Relaxed structures: RuI3

In RuI3, every Ru atom was replaced by Fe or Ir. Each began in the structure of RuI3, and the atoms and the lattice relaxed within its symmetry.

RuI3 (R-3), relaxed in r2SCAN+rVV10 (our DFT code):
{"group": "R-3", "cell": {"a": 6.845, "c": 18.873}, "sites": [["I", "18f", 0.0009, 0.3554, 0.4204], ["Ru", "6c", 0, 0, 0.1668]]}

RuI3 (R-3), relaxed in rVV10 (our DFT code):
{"group": "R-3", "cell": {"a": 6.941, "c": 18.741}, "sites": [["I", "18f", 0.0011, 0.3518, 0.4187], ["Ru", "6c", 0, 0, 0.1669]]}

RuI3 (R-3), relaxed in vdW-DF-cx (SIESTA):
{"group": "R-3", "cell": {"a": 6.822, "c": 18.561}, "sites": [["I", "18f", 0.0007, 0.653, 0.4183], ["Ru", "6c", 0, 0, 0.1669]]}

FeI3 (R-3), spin-polarized, relaxed in r2SCAN+rVV10 (our DFT code):
{"group": "R-3", "cell": {"a": 6.953, "c": 20.009}, "sites": [["Fe", "6c", 0, 0, 0.1662], ["I", "18f", 0.001, 0.3509, 0.4203]]}

FeI3 (R-3), spin-polarized, relaxed in rVV10 (our DFT code) (doubtful):
{"group": "R-3", "cell": {"a": 6.784, "c": 19.141}, "sites": [["Fe", "6c", 0, 0, 0.1662], ["I", "18f", 0.0019, 0.3609, 0.4215]]}

FeI3 (R-3), spin-polarized, relaxed in vdW-DF-cx (SIESTA):
{"group": "R-3", "cell": {"a": 6.778, "c": 19.506}, "sites": [["Fe", "6c", 0, 0, 0.1663], ["I", "18f", 0.0005, 0.3398, 0.418]]}

IrI3 (R-3), relaxed in r2SCAN+rVV10 (our DFT code):
{"group": "R-3", "cell": {"a": 6.826, "c": 19.477}, "sites": [["I", "18f", 0.0023, 0.353, 0.4232], ["Ir", "6c", 0, 0, 0.166]]}

IrI3 (R-3), relaxed in rVV10 (our DFT code):
{"group": "R-3", "cell": {"a": 6.942, "c": 19.135}, "sites": [["I", "18f", 0.0032, 0.6523, 0.4206], ["Ir", "6c", 0, 0, 0.1656]]}

IrI3 (R-3), relaxed in vdW-DF-cx (SIESTA):
{"group": "R-3", "cell": {"a": 6.844, "c": 18.957}, "sites": [["I", "18f", 0.0031, 0.3482, 0.4204], ["Ir", "6c", 0, 0, 0.1656]]}

FeI3 (R-3), held on the lattice of RuI3, spin-polarized, relaxed in r2SCAN+rVV10 (our DFT code):
{"group": "R-3", "cell": {"a": 6.846, "c": 18.871}, "sites": [["Fe", "6c", 0, 0, 0.1663], ["I", "18f", 0.0013, 0.658, 0.4168]]}

FeI3 (R-3), held on the lattice of RuI3, spin-polarized, relaxed in rVV10 (our DFT code):
{"group": "R-3", "cell": {"a": 6.941, "c": 18.741}, "sites": [["Fe", "6c", 0, 0, 0.1663], ["I", "18f", 0.0012, 0.3427, 0.416]]}

FeI3 (R-3), held on the lattice of RuI3, spin-polarized, relaxed in vdW-DF-cx (SIESTA):
{"group": "R-3", "cell": {"a": 6.822, "c": 18.561}, "sites": [["Fe", "6c", 0, 0, 0.1664], ["I", "18f", 0.0007, 0.6615, 0.4159]]}
